Relaxed structures: Mn2Zr2CGe2

In Mn2Zr2CGe2, every Ge atom was replaced by Si or Sn. Each began in the structure of Mn2Zr2CGe2, and the atoms and the lattice relaxed within its symmetry.

Mn2Zr2CGe2 (I4/mmm), spin-polarized, relaxed in LDA (our DFT code):
{"group": "I4/mmm", "cell": {"a": 3.776, "c": 13.491}, "sites": [["C", "2a", 0, 0, 0], ["Ge", "4e", 0, 0, 0.3762], ["Mn", "4c", 0, 0.5, 0], ["Zr", "4e", 0, 0, 0.17]]}

Mn2Zr2CSi2 (I4/mmm), spin-polarized, relaxed in LDA (our DFT code):
{"group": "I4/mmm", "cell": {"a": 3.739, "c": 13.317}, "sites": [["C", "2a", 0, 0, 0], ["Mn", "4c", 0, 0.5, 0], ["Si", "4e", 0, 0, 0.3812], ["Zr", "4e", 0, 0, 0.1722]]}

Mn2Zr2CSi2 (I4/mmm), spin-polarized, relaxed in r2SCAN (our DFT code) (doubtful):
{"group": "I4/mmm", "cell": {"a": 3.891, "c": 13.823}, "sites": [["C", "2a", 0, 0, 0], ["Mn", "4c", 0, 0.5, 0], ["Si", "4e", 0, 0, 0.3698], ["Zr", "4e", 0, 0, 0.1671]]}

Mn2Zr2CSn2 (I4/mmm), spin-polarized, relaxed in LDA (our DFT code) (doubtful):
{"group": "I4/mmm", "cell": {"a": 3.94, "c": 14.046}, "sites": [["C", "2a", 0, 0, 0], ["Mn", "4c", 0, 0.5, 0], ["Sn", "4e", 0, 0, 0.3722], ["Zr", "4e", 0, 0, 0.1637]]}

Mn2Zr2CSn2 (I4/mmm), spin-polarized, relaxed in r2SCAN (our DFT code) (doubtful):
{"group": "I4/mmm", "cell": {"a": 4.16, "c": 14.619}, "sites": [["C", "2a", 0, 0, 0], ["Mn", "4c", 0, 0.5, 0], ["Sn", "4e", 0, 0, 0.3605], ["Zr", "4e", 0, 0, 0.1543]]}

Mn2Zr2CSn2 (I4/mmm), held on the lattice of Mn2Zr2CGe2, spin-polarized, relaxed in PBEsol (VASP):
{"group": "I4/mmm", "cell": {"a": 3.805, "c": 13.636}, "sites": [["C", "2a", 0, 0, 0], ["Mn", "4c", 0, 0.5, 0], ["Sn", "4e", 0, 0, 0.3727], ["Zr", "4e", 0, 0, 0.1688]]}

Mn2Zr2CSn2 (I4/mmm), held on the lattice of Mn2Zr2CGe2, spin-polarized, relaxed in LDA (our DFT code):
{"group": "I4/mmm", "cell": {"a": 3.776, "c": 13.492}, "sites": [["C", "2a", 0, 0, 0], ["Mn", "4c", 0, 0.5, 0], ["Sn", "4e", 0, 0, 0.3733], ["Zr", "4e", 0, 0, 0.169]]}

Mn2Zr2CSn2 (I4/mmm), held on the lattice of Mn2Zr2CGe2, spin-polarized, relaxed in r2SCAN (our DFT code) (doubtful):
{"group": "I4/mmm", "cell": {"a": 3.948, "c": 14.003}, "sites": [["C", "2a", 0, 0, 0], ["Mn", "4c", 0, 0.5, 0], ["Sn", "4e", 0, 0, 0.3653], ["Zr", "4e", 0, 0, 0.1621]]}
